Relaxed structures: Hf3S4Se2

Sheets with different numbers of layers were taken from layered Hf3S4Se2, stacked as in the bulk. Each sheet stands free in vacuum, and its atoms and in-plane lattice relaxed.

A sheet of Hf3S4Se2 (C2/m), 1 layer, relaxed in PBE+D3(BJ):
9
Lattice="9.6624 0.0002 0 -0.6924 3.5915 0 0 0 16.2435" pbc="T T F"
Se 1.724 2.195 6.49
S 5.185 1 6.708
S 7.918 3.389 6.671
Hf 3.103 0.598 8.122
Hf 9.291 1.791 8.12
Hf 5.885 2.997 8.124
S 1.02 0.197 9.535
S 7.257 1.399 9.573
Se 3.788 2.593 9.753

A sheet of Hf3S4Se2 (C2/m), 2 layers, relaxed in PBE+D3(BJ):
18
Lattice="9.6451 0.0002 0 -0.6912 3.5852 0 0 0 22.1427" pbc="T T F"
Se 1.711 2.189 6.477
S 5.173 0.997 6.688
S 7.909 3.384 6.665
Hf 3.094 0.596 8.109
Hf 9.274 1.788 8.12
Hf 5.87 2.991 8.105
S 1.022 0.197 9.537
S 7.234 1.395 9.561
Se 3.78 2.588 9.731
Se 7.918 3.386 12.411
S 5.154 0.994 12.582
S 1.721 2.191 12.606
Hf 3.115 0.6 14.022
Hf 9.294 1.792 14.034
Hf 5.827 2.983 14.038
S 7.215 1.391 15.454
S 3.789 2.59 15.477
Se 1.032 0.199 15.666
